Relaxed structures: Ga3Al5N8

The Al and Ga atoms of Ga3Al5N8 were arranged in different patterns on the sites that they share. All patterns used one cell of 16 atoms with 8 of these sites, and the atoms and the lattice relaxed.

Ga3Al5N8 (Pm), Pm order with 50% unlike pairs, relaxed in r2SCAN (VASP):
{"group": "Pm", "cell": {"a": 5.068, "b": 6.269, "c": 5.429, "beta": 90.0}, "sites": [["Al", "1a", 0.4999, 0, 0.6672], ["Al", "1b", 0.0009, 0.5, 0.3332], ["Al", "1b", 0.4997, 0.5, 0.6642], ["Al", "2c", 0.4997, 0.2515, 0.1674], ["Ga", "1a", 0.0011, 0, 0.3329], ["Ga", "2c", 0.0013, 0.2519, 0.8338], ["N", "1a", 0.3891, 0, 0.333], ["N", "1a", 0.8723, 0, 0.6685], ["N", "1b", 0.3761, 0.5, 0.3331], ["N", "1b", 0.8735, 0.5, 0.6571], ["N", "2c", 0.3889, 0.2506, 0.8334], ["N", "2c", 0.8739, 0.2565, 0.1707]]}

Ga3Al5N8 (Pm), Pm order with 50% unlike pairs, relaxed in PBEsol (VASP):
{"group": "Pm", "cell": {"a": 5.07, "b": 6.274, "c": 5.433, "beta": 90.0}, "sites": [["Al", "1a", 0.4997, 0, 0.6672], ["Al", "1b", 0.0009, 0.5, 0.3332], ["Al", "1b", 0.4995, 0.5, 0.6646], ["Al", "2c", 0.4995, 0.2513, 0.1674], ["Ga", "1a", 0.0013, 0, 0.3329], ["Ga", "2c", 0.0014, 0.2516, 0.8336], ["N", "1a", 0.388, 0, 0.3331], ["N", "1a", 0.8732, 0, 0.6681], ["N", "1b", 0.3766, 0.5, 0.3332], ["N", "1b", 0.8742, 0.5, 0.6585], ["N", "2c", 0.3878, 0.2505, 0.8335], ["N", "2c", 0.8746, 0.2555, 0.1701]]}

Ga3Al5N8 (Pm), Pm order with 58% unlike pairs, relaxed in r2SCAN (VASP):
{"group": "Pm", "cell": {"a": 5.067, "b": 6.27, "c": 5.426, "beta": 90.03}, "sites": [["Al", "1b", 0.9972, 0.5, 0.6649], ["Al", "2c", 0.4978, 0.2517, 0.8301], ["Al", "2c", 0.9975, 0.2518, 0.1619], ["Ga", "1a", 0.4984, 0, 0.3276], ["Ga", "1a", 0.998, 0, 0.6651], ["Ga", "1b", 0.4981, 0.5, 0.3309], ["N", "1a", 0.3857, 0, 0.6709], ["N", "1a", 0.885, 0, 0.3209], ["N", "1b", 0.3724, 0.5, 0.6709], ["N", "1b", 0.8866, 0.5, 0.332], ["N", "2c", 0.3705, 0.2506, 0.1554], ["N", "2c", 0.872, 0.2566, 0.8335]]}

Ga3Al5N8 (Pm), Pm order with 58% unlike pairs, relaxed in PBEsol (VASP):
{"group": "Pm", "cell": {"a": 5.071, "b": 6.276, "c": 5.429, "beta": 90.03}, "sites": [["Al", "1b", 0.9972, 0.5, 0.6645], ["Al", "2c", 0.4977, 0.2515, 0.8299], ["Al", "2c", 0.9973, 0.2515, 0.1621], ["Ga", "1a", 0.4987, 0, 0.3281], ["Ga", "1a", 0.9983, 0, 0.665], ["Ga", "1b", 0.4983, 0.5, 0.3307], ["N", "1a", 0.3846, 0, 0.6698], ["N", "1a", 0.884, 0, 0.3224], ["N", "1b", 0.373, 0.5, 0.6697], ["N", "1b", 0.8853, 0.5, 0.3316], ["N", "2c", 0.3713, 0.2505, 0.1566], ["N", "2c", 0.8726, 0.2557, 0.833]]}

Ga3Al5N8 (P1), P1 order with 58% unlike pairs, relaxed in r2SCAN (VASP):
16
Lattice="-5.0669 0 -0.0008 -0.0001 6.2668 -0.0011 -0.0007 0.0007 -5.4286" pbc="T T T"
N -1.951 1.497 -4.564
Al -5.057 4.666 -4.551
N -1.884 4.706 -4.566
Ga -5.059 1.535 -4.549
N -4.412 6.193 -3.668
N -4.486 3.141 -3.608
Ga -2.523 3.111 -3.629
Al -2.522 6.224 -3.644
Al -5.057 3.108 -1.817
N -1.886 3.102 -1.776
Ga -5.057 6.219 -1.833
N -1.96 6.228 -1.837
N -4.413 1.567 -0.957
Al -2.521 1.531 -0.933
N -4.419 4.626 -0.896
Al -2.519 4.666 -0.917

Ga3Al5N8 (P1), P1 order with 58% unlike pairs, relaxed in PBEsol (VASP):
16
Lattice="-5.0709 0.0001 -0.0008 -0.0001 6.2711 -0.001 -0.0007 0.0006 -5.4335" pbc="T T T"
Ga -5.064 1.535 -4.551
N -1.947 1.504 -4.565
Al -5.06 4.669 -4.554
N -1.889 4.703 -4.567
N -4.42 6.203 -3.667
N -4.484 3.137 -3.616
Ga -2.527 3.111 -3.634
Al -2.523 6.229 -3.646
Al -5.06 3.109 -1.821
N -1.891 3.104 -1.786
Ga -5.063 6.225 -1.834
N -1.956 6.233 -1.837
N -4.42 1.563 -0.953
Al -2.522 1.532 -0.933
N -4.426 4.634 -0.901
Al -2.521 4.669 -0.919

Ga3Al5N8 (P1), P1 order with 50% unlike pairs, relaxed in r2SCAN (VASP):
16
Lattice="-5.0647 0.0001 -0.0007 -0.0001 6.2696 0.001 -0.0006 -0.0011 -5.428" pbc="T T T"
N -1.951 1.576 -4.563
N -1.884 4.621 -4.564
Ga -5.057 1.556 -4.546
Al -5.054 4.646 -4.548
N -4.477 6.197 -3.667
N -4.417 3.144 -3.605
Al -2.519 3.11 -3.626
Ga -2.524 6.224 -3.645
Al -5.052 3.111 -1.832
N -1.893 3.102 -1.836
Ga -5.056 6.223 -1.813
N -1.952 6.23 -1.775
N -4.412 1.576 -0.956
Al -2.52 1.552 -0.933
N -4.418 4.621 -0.894
Al -2.518 4.645 -0.916

Ga3Al5N8 (P1), P1 order with 50% unlike pairs, relaxed in PBEsol (VASP):
16
Lattice="-5.0693 0 -0.0009 0 6.2729 0.0008 -0.0008 -0.0009 -5.4328" pbc="T T T"
N -1.947 1.57 -4.564
N -1.889 4.63 -4.565
Al -5.058 4.652 -4.552
Ga -5.062 1.553 -4.55
N -4.477 6.206 -3.665
N -4.424 3.139 -3.613
Al -2.52 3.11 -3.631
Ga -2.527 6.229 -3.647
Al -5.056 3.111 -1.834
N -1.896 3.103 -1.837
Ga -5.063 6.228 -1.817
N -1.949 6.234 -1.785
N -4.42 1.57 -0.952
Al -2.522 1.55 -0.933
N -4.425 4.63 -0.899
Al -2.52 4.65 -0.918
